Computed properties of WMo2Co2 (I4mm)

The starting structure is that of Mo (Fm-3m), with 2/5 of the Mo replaced by Co and 1/5 of the Mo replaced by W in one ordered arrangement.

Method
We optimised the atoms and lattice with plane-wave PBEsol in GPAW, keeping the symmetry. For comparison we relaxed it with the machine-learned potential MACE-MPA-0 and r2SCAN (VASP).

Computing times, on virtual CPUs of a shared AMD EPYC server
Method | k-points | One run
PBEsol (GPAW) | 12×12×12 | 12 min on 8 CPUs
r2SCAN (VASP) | 12×12×12 | not given
TM (VASP) | 12×12×12 | not given
MACE-MPA-0 | n/a | under 1 s on 1 CPU
PBEsol+DMFT (w2dynamics) | 14×14×14 | not given
One run is the wall time to compute the 5-atom cell from scratch, at fixed geometry with those k-points, plus any analysis of its bands, orbitals and charges, which differs between methods. DMFT's k-points and times are for primitive cells, which can have fewer atoms, and one run covers its bands and all the iterations of its loop.

The density of states is a broadened average over interpolated bands, and can be 20% or more from the value at the Fermi level itself. Bulk WMo2Co2 was computed with parallel spins. At its relaxed geometry under PBEsol, one antiparallel start ends within 15 meV per magnetic atom, so the true order is left open.

Structure
The crystal is tetragonal (I4mm). Its primitive cell in extended XYZ format, in Å:
5
Lattice="-3.0972 0 0 0 3.0972 0 1.5486 -1.5486 -6.978" pbc="T T T"
Co -1.549 1.549 -1.46
Co 0 0 -2.726
Mo -1.549 1.549 -4.004
Mo 0 0 -5.572
W 0 0 -0.194

Properties
Property | Method and value
Formation energy (eV/atom) | PBEsol gives 0.076, MACE-MPA-0 gives 0.089, r2SCAN gives 0.119
Spin moment per atom (μB) | PBEsol gives 0.32, r2SCAN gives 0.41
Volume per atom (Å³) | PBEsol gives 13.39, MACE-MPA-0 gives 13.52, r2SCAN gives 13.73
Bulk modulus (GPa) | MACE-MPA-0 gives 237
Density of states at E_F (states/eV per atom) | PBEsol gives 1.09, r2SCAN gives 0.52

It has no band gap in PBEsol, and the states at the Fermi level are mainly Co d and Mo d. AM05 in the program VASP disagrees on the spin moment per atom, giving 0.00 μB. Dynamical mean-field theory (PBEsol+DMFT in w2dynamics; U = 7.3 eV and J = 0.88 eV on Co d; U = 3.2 eV and J = 0.53 eV on Mo d) describes the paramagnet at 600 K. Such results depend on U and J. The paramagnet is a Fermi liquid. It has a mass enhancement of 1.7 and no large unscreened d moment.

Stability
At 0 K, MACE-MPA-0 finds it unstable, with imaginary vibration in a supercell of 80 atoms (down to 86i cm⁻¹). In PBEsol it is unstable against its elements.